Relaxed structures: SrCaCu2O4

In SrCaCu2O4, every Cu atom was replaced by Fe, Ni or Cd. Each began in the structure of SrCaCu2O4, and the atoms and the lattice relaxed within its symmetry.

SrCaFe2O4 (I4/mmm), spin-polarized, unstable to distortion according to a learned potential, relaxed in r2SCAN (VASP):
{"group": "I4/mmm", "cell": {"a": 5.549, "c": 6.713}, "sites": [["Ca", "2a", 0, 0, 0], ["Fe", "4d", 0, 0.5, 0.25], ["O", "8f", 0.25, 0.25, 0.25], ["Sr", "2b", 0, 0, 0.5]]}

SrCaFe2O4 (I4/mmm), spin-polarized, unstable to distortion according to a learned potential, relaxed in PBEsol (VASP):
{"group": "I4/mmm", "cell": {"a": 5.393, "c": 6.678}, "sites": [["Ca", "2a", 0, 0, 0], ["Fe", "4d", 0, 0.5, 0.25], ["O", "8f", 0.25, 0.25, 0.25], ["Sr", "2b", 0, 0, 0.5]]}

SrCaNi2O4 (I4/mmm), spin-polarized, unstable to distortion according to a learned potential, relaxed in PBEsol (VASP) (doubtful):
{"group": "I4/mmm", "cell": {"a": 5.332, "c": 6.706}, "sites": [["Ca", "2a", 0, 0, 0], ["Ni", "4d", 0, 0.5, 0.25], ["O", "8f", 0.25, 0.25, 0.25], ["Sr", "2b", 0, 0, 0.5]]}

SrCaCd2O4 (I4/mmm), unstable to distortion according to a learned potential, relaxed in PBEsol (VASP):
{"group": "I4/mmm", "cell": {"a": 6.076, "c": 6.487}, "sites": [["Ca", "2a", 0, 0, 0], ["Cd", "4d", 0, 0.5, 0.25], ["O", "8f", 0.25, 0.25, 0.25], ["Sr", "2b", 0, 0, 0.5]]}

SrCaCd2O4 (I4/mmm), held on the lattice of SrCaCu2O4, relaxed in r2SCAN (VASP):
{"group": "I4/mmm", "cell": {"a": 5.492, "c": 6.642}, "sites": [["Ca", "2a", 0, 0, 0], ["Cd", "4d", 0, 0.5, 0.25], ["O", "8f", 0.25, 0.25, 0.25], ["Sr", "2b", 0, 0, 0.5]]}

SrCaCd2O4 (I4/mmm), held on the lattice of SrCaCu2O4, relaxed in PBEsol (VASP):
{"group": "I4/mmm", "cell": {"a": 5.463, "c": 6.608}, "sites": [["Ca", "2a", 0, 0, 0], ["Cd", "4d", 0, 0.5, 0.25], ["O", "8f", 0.25, 0.25, 0.25], ["Sr", "2b", 0, 0, 0.5]]}
